Tetragonal BaGa3In from first principles

BaGa3In was built from BaGa3Al (I4mm) by replacing Al by In.

Structure relaxed by r2SCAN in our DFT code. Relaxed separately: the hybrid HSE06 (our DFT code), PBEsol (our DFT code) and the machine-learned potential PET-OMAD-S.

Computing times, on virtual CPUs of a shared Intel Xeon server
Method | k-points | One run
r2SCAN (our DFT code) | 8×8×8 | 4.3 min on 1 CPU
r2SCAN (GPAW) | 8×8×8 | not given
PBEsol (our DFT code) | 8×8×8 | 2.1 min on 1 CPU
OFR2 (VASP) | 8×8×8 | not given
MS2 (GPAW) | 8×8×8 | not given
HISS (our DFT code) | 7×7×7 | 2.1 min on 4 CPUs
HSE06 (our DFT code) | 7×7×7 | 2.3 min on 4 CPUs
PET-OMAD-S | n/a | 1 s on 1 CPU
One run is the wall time to compute the 5-atom cell from scratch, at fixed geometry with those k-points, plus any analysis of its bands, orbitals and charges, which differs between methods.

HSE06 tends to make a metal's bands too wide and its moments too large, so a GGA is often nearer to measurement. The density of states is a broadened average over interpolated bands, and can be 20% or more from the value at the Fermi level itself.

The crystal is tetragonal (I4mm). Its primitive cell in JSON:
{"lattice_angstrom": [[-4.7229, 0.0, 0.0], [0.0, 4.7229, 0.0], [2.3614, -2.3614, -5.497]], "species": ["In", "Ga", "Ga", "Ga", "Ba"], "fractional": [[0.3776, 0.3776, 0.7551], [0.6277, 0.6277, 0.2553], [0.7416, 0.2416, 0.4831], [0.2416, 0.7416, 0.4831], [0.001, 0.001, 0.0021]]}

Property | r2SCAN | HSE06 | PBEsol | PET-OMAD-S
Formation energy (eV/atom) | −0.477 | −0.448 | −0.437 | −0.413
Volume per atom (Å³) | 24.52 | 24.72 | 23.77 | 23.82
Bulk modulus (GPa) | n/a | n/a | n/a | 46
Density of states at E_F (states/eV per atom) | 0.32 | 0.24 | 0.32 | n/a
Highest phonon at Γ (cm⁻¹) | 168 | n/a | 178 | 171

It has no band gap in r2SCAN. It has none in HISS or HSE06 either.

At 0 K, r2SCAN finds no imaginary vibration at the zone centre.